Relaxed structures: In2Ga3As5

In In2Ga3As5, every As atom was replaced by N, P or Sb. Each began in the structure of In2Ga3As5, and the atoms and the lattice relaxed within its symmetry.

In2Ga3As5 (Cm), relaxed in HSE06 (VASP):
{"group": "Cm", "cell": {"a": 13.686, "b": 4.128, "c": 10.14, "beta": 119.29}, "sites": [["As", "2a", 0.0043, 0, 0.7512], ["As", "2a", 0.0853, 0.5, 0.1317], ["As", "2a", 0.2122, 0, 0.5648], ["As", "2a", 0.2984, 0.5, 0.9388], ["As", "2a", 0.3995, 0, 0.3648], ["Ga", "2a", 0.2011, 0, 0.7999], ["Ga", "2a", 0.4063, 0, 0.6111], ["Ga", "2a", 0.4941, 0.5, 0.9885], ["In", "2a", 0.1027, 0.5, 0.4021], ["In", "2a", 0.2961, 0.5, 0.1972]]}

In2Ga3As5 (Cm), relaxed in PBEsol (VASP):
{"group": "Cm", "cell": {"a": 13.655, "b": 4.121, "c": 10.116, "beta": 119.33}, "sites": [["As", "2a", 0.1005, 0.5, 0.6347], ["As", "2a", 0.2016, 0, 0.0616], ["As", "2a", 0.2874, 0.5, 0.4346], ["As", "2a", 0.4152, 0, 0.869], ["As", "2a", 0.4955, 0.5, 0.2487], ["Ga", "2a", 0.0061, 0, 0.012], ["Ga", "2a", 0.0934, 0.5, 0.3883], ["Ga", "2a", 0.299, 0.5, 0.2], ["In", "2a", 0.204, 0, 0.803], ["In", "2a", 0.3973, 0, 0.5981]]}

In2Ga3As5 (Cm), relaxed in vdW-DF2 (VASP):
{"group": "Cm", "cell": {"a": 14.297, "b": 4.319, "c": 10.587, "beta": 119.37}, "sites": [["As", "2a", 0.1006, 0.5, 0.6355], ["As", "2a", 0.2014, 0, 0.0609], ["As", "2a", 0.2881, 0.5, 0.4356], ["As", "2a", 0.4144, 0, 0.868], ["As", "2a", 0.4957, 0.5, 0.2488], ["Ga", "2a", 0.0059, 0, 0.0115], ["Ga", "2a", 0.0939, 0.5, 0.3893], ["Ga", "2a", 0.2987, 0.5, 0.2002], ["In", "2a", 0.2039, 0, 0.8024], ["In", "2a", 0.3974, 0, 0.5977]]}

In2Ga3N5 (Cm), relaxed in PBEsol (VASP):
{"group": "Cm", "cell": {"a": 10.964, "b": 3.305, "c": 8.154, "beta": 119.19}, "sites": [["Ga", "2a", 0.2014, 0, 0.7992], ["Ga", "2a", 0.4095, 0, 0.615], ["Ga", "2a", 0.4906, 0.5, 0.9837], ["In", "2a", 0.1047, 0.5, 0.404], ["In", "2a", 0.2941, 0.5, 0.1942], ["N", "2a", 0.0067, 0, 0.7528], ["N", "2a", 0.0776, 0.5, 0.1233], ["N", "2a", 0.2193, 0, 0.5736], ["N", "2a", 0.2966, 0.5, 0.9325], ["N", "2a", 0.3994, 0, 0.3716]]}

In2Ga3N5 (Cm), relaxed in r2SCAN (VASP):
{"group": "Cm", "cell": {"a": 10.991, "b": 3.313, "c": 8.174, "beta": 119.18}, "sites": [["Ga", "2a", 0.0095, 0, 0.0164], ["Ga", "2a", 0.0904, 0.5, 0.385], ["Ga", "2a", 0.2983, 0.5, 0.2009], ["In", "2a", 0.2061, 0, 0.8059], ["In", "2a", 0.3953, 0, 0.5957], ["N", "2a", 0.1007, 0.5, 0.6286], ["N", "2a", 0.2034, 0, 0.0674], ["N", "2a", 0.2807, 0.5, 0.4265], ["N", "2a", 0.4225, 0, 0.8765], ["N", "2a", 0.4932, 0.5, 0.2471]]}

In2Ga3N5 (Cm), relaxed in vdW-DF2 (VASP):
{"group": "Cm", "cell": {"a": 11.335, "b": 3.418, "c": 8.422, "beta": 119.16}, "sites": [["Ga", "2a", 0.0089, 0, 0.0156], ["Ga", "2a", 0.0913, 0.5, 0.3863], ["Ga", "2a", 0.2983, 0.5, 0.2009], ["In", "2a", 0.2056, 0, 0.8049], ["In", "2a", 0.3957, 0, 0.5956], ["N", "2a", 0.1006, 0.5, 0.6294], ["N", "2a", 0.2029, 0, 0.0666], ["N", "2a", 0.2818, 0.5, 0.4277], ["N", "2a", 0.4211, 0, 0.8755], ["N", "2a", 0.4938, 0.5, 0.2476]]}

In2Ga3P5 (Cm), relaxed in HSE06 (VASP):
{"group": "Cm", "cell": {"a": 13.183, "b": 3.974, "c": 9.771, "beta": 119.24}, "sites": [["Ga", "2a", 0.201, 0, 0.7998], ["Ga", "2a", 0.4067, 0, 0.6116], ["Ga", "2a", 0.4937, 0.5, 0.9879], ["In", "2a", 0.1028, 0.5, 0.4022], ["In", "2a", 0.2959, 0.5, 0.1967], ["P", "2a", 0.0046, 0, 0.7514], ["P", "2a", 0.0845, 0.5, 0.1308], ["P", "2a", 0.2131, 0, 0.5659], ["P", "2a", 0.2983, 0.5, 0.938], ["P", "2a", 0.3994, 0, 0.3656]]}

In2Ga3P5 (Cm), relaxed in PBEsol (VASP):
{"group": "Cm", "cell": {"a": 13.131, "b": 3.961, "c": 9.734, "beta": 119.27}, "sites": [["Ga", "2a", 0.201, 0, 0.7999], ["Ga", "2a", 0.407, 0, 0.6124], ["Ga", "2a", 0.4935, 0.5, 0.9874], ["In", "2a", 0.1029, 0.5, 0.4021], ["In", "2a", 0.2957, 0.5, 0.1965], ["P", "2a", 0.0048, 0, 0.7515], ["P", "2a", 0.0838, 0.5, 0.1299], ["P", "2a", 0.2136, 0, 0.5665], ["P", "2a", 0.2982, 0.5, 0.9375], ["P", "2a", 0.3995, 0, 0.3663]]}

In2Ga3P5 (Cm), relaxed in r2SCAN (VASP):
{"group": "Cm", "cell": {"a": 13.168, "b": 3.971, "c": 9.764, "beta": 119.24}, "sites": [["Ga", "2a", 0.0066, 0, 0.0127], ["Ga", "2a", 0.093, 0.5, 0.3877], ["Ga", "2a", 0.299, 0.5, 0.2003], ["In", "2a", 0.2043, 0, 0.8034], ["In", "2a", 0.3971, 0, 0.5978], ["P", "2a", 0.1005, 0.5, 0.6335], ["P", "2a", 0.2018, 0, 0.0625], ["P", "2a", 0.2863, 0.5, 0.4334], ["P", "2a", 0.4162, 0, 0.8702], ["P", "2a", 0.4952, 0.5, 0.2484]]}

In2Ga3P5 (Cm), relaxed in vdW-DF2 (VASP):
{"group": "Cm", "cell": {"a": 13.62, "b": 4.11, "c": 10.094, "beta": 119.27}, "sites": [["Ga", "2a", 0.0064, 0, 0.0123], ["Ga", "2a", 0.0935, 0.5, 0.3887], ["Ga", "2a", 0.2988, 0.5, 0.2003], ["In", "2a", 0.2041, 0, 0.8028], ["In", "2a", 0.3971, 0, 0.5975], ["P", "2a", 0.1006, 0.5, 0.6342], ["P", "2a", 0.2016, 0, 0.0619], ["P", "2a", 0.2869, 0.5, 0.4342], ["P", "2a", 0.4155, 0, 0.8694], ["P", "2a", 0.4955, 0.5, 0.2486]]}

In2Ga3Sb5 (Cm), relaxed in PBEsol (VASP) (doubtful: two programs disagree under PBEsol):
{"group": "Cm", "cell": {"a": 14.696, "b": 4.439, "c": 10.878, "beta": 119.41}, "sites": [["Ga", "2a", 0.0053, 0, 0.0108], ["Ga", "2a", 0.094, 0.5, 0.389], ["Ga", "2a", 0.2991, 0.5, 0.1998], ["In", "2a", 0.2034, 0, 0.8027], ["In", "2a", 0.3978, 0, 0.5986], ["Sb", "2a", 0.1006, 0.5, 0.6363], ["Sb", "2a", 0.2013, 0, 0.0603], ["Sb", "2a", 0.2891, 0.5, 0.4367], ["Sb", "2a", 0.4133, 0, 0.8669], ["Sb", "2a", 0.496, 0.5, 0.249]]}

In2Ga3Sb5 (Cm), relaxed in r2SCAN (VASP) (doubtful: two programs disagree under PBEsol):
{"group": "Cm", "cell": {"a": 14.756, "b": 4.456, "c": 10.927, "beta": 119.36}, "sites": [["Ga", "2a", 0.0054, 0, 0.0108], ["Ga", "2a", 0.094, 0.5, 0.3893], ["Ga", "2a", 0.299, 0.5, 0.1998], ["In", "2a", 0.2036, 0, 0.8027], ["In", "2a", 0.3977, 0, 0.5983], ["Sb", "2a", 0.1007, 0.5, 0.6363], ["Sb", "2a", 0.2013, 0, 0.0603], ["Sb", "2a", 0.2889, 0.5, 0.4366], ["Sb", "2a", 0.4135, 0, 0.867], ["Sb", "2a", 0.496, 0.5, 0.249]]}

In2Ga3Sb5 (Cm), relaxed in vdW-DF2 (VASP):
{"group": "Cm", "cell": {"a": 15.425, "b": 4.665, "c": 11.411, "beta": 119.45}, "sites": [["Ga", "2a", 0.0051, 0, 0.0103], ["Ga", "2a", 0.0944, 0.5, 0.3898], ["Ga", "2a", 0.2987, 0.5, 0.1998], ["In", "2a", 0.2034, 0, 0.8022], ["In", "2a", 0.3978, 0, 0.598], ["Sb", "2a", 0.1008, 0.5, 0.6373], ["Sb", "2a", 0.2011, 0, 0.0597], ["Sb", "2a", 0.2897, 0.5, 0.4376], ["Sb", "2a", 0.4128, 0, 0.8661], ["Sb", "2a", 0.4962, 0.5, 0.2491]]}

In2Ga3P5 (Cm), held on the lattice of In2Ga3As5, relaxed in HSE06 (VASP):
{"group": "Cm", "cell": {"a": 13.685, "b": 4.127, "c": 10.139, "beta": 119.29}, "sites": [["Ga", "2a", 0.006, 0, 0.0116], ["Ga", "2a", 0.0944, 0.5, 0.3902], ["Ga", "2a", 0.2985, 0.5, 0.2006], ["In", "2a", 0.2039, 0, 0.8023], ["In", "2a", 0.3973, 0, 0.5968], ["P", "2a", 0.1005, 0.5, 0.6355], ["P", "2a", 0.2013, 0, 0.0612], ["P", "2a", 0.2879, 0.5, 0.4351], ["P", "2a", 0.4142, 0, 0.8678], ["P", "2a", 0.496, 0.5, 0.2488]]}

In2Ga3P5 (Cm), held on the lattice of In2Ga3As5, relaxed in PBEsol (VASP):
{"group": "Cm", "cell": {"a": 13.655, "b": 4.121, "c": 10.115, "beta": 119.33}, "sites": [["Ga", "2a", 0.0062, 0, 0.012], ["Ga", "2a", 0.0941, 0.5, 0.3896], ["Ga", "2a", 0.2986, 0.5, 0.2006], ["In", "2a", 0.204, 0, 0.8024], ["In", "2a", 0.3972, 0, 0.5969], ["P", "2a", 0.1005, 0.5, 0.635], ["P", "2a", 0.2014, 0, 0.0617], ["P", "2a", 0.2874, 0.5, 0.4346], ["P", "2a", 0.4148, 0, 0.8685], ["P", "2a", 0.4958, 0.5, 0.2488]]}

In2Ga3P5 (Cm), held on the lattice of In2Ga3As5, relaxed in r2SCAN (VASP):
{"group": "Cm", "cell": {"a": 13.687, "b": 4.13, "c": 10.143, "beta": 119.3}, "sites": [["Ga", "2a", 0.0064, 0, 0.0123], ["Ga", "2a", 0.0941, 0.5, 0.3897], ["Ga", "2a", 0.2985, 0.5, 0.2008], ["In", "2a", 0.204, 0, 0.8023], ["In", "2a", 0.3971, 0, 0.5967], ["P", "2a", 0.1005, 0.5, 0.6347], ["P", "2a", 0.2014, 0, 0.0617], ["P", "2a", 0.2872, 0.5, 0.4344], ["P", "2a", 0.415, 0, 0.8687], ["P", "2a", 0.4958, 0.5, 0.2487]]}

In2Ga3P5 (Cm), held on the lattice of In2Ga3As5, relaxed in vdW-DF2 (VASP):
{"group": "Cm", "cell": {"a": 14.297, "b": 4.318, "c": 10.586, "beta": 119.37}, "sites": [["Ga", "2a", 0.2019, 0, 0.7991], ["Ga", "2a", 0.4053, 0, 0.6092], ["Ga", "2a", 0.494, 0.5, 0.9883], ["In", "2a", 0.1025, 0.5, 0.4036], ["In", "2a", 0.2961, 0.5, 0.1982], ["P", "2a", 0.0038, 0, 0.7511], ["P", "2a", 0.0861, 0.5, 0.1325], ["P", "2a", 0.2118, 0, 0.5645], ["P", "2a", 0.2991, 0.5, 0.9391], ["P", "2a", 0.3993, 0, 0.3644]]}
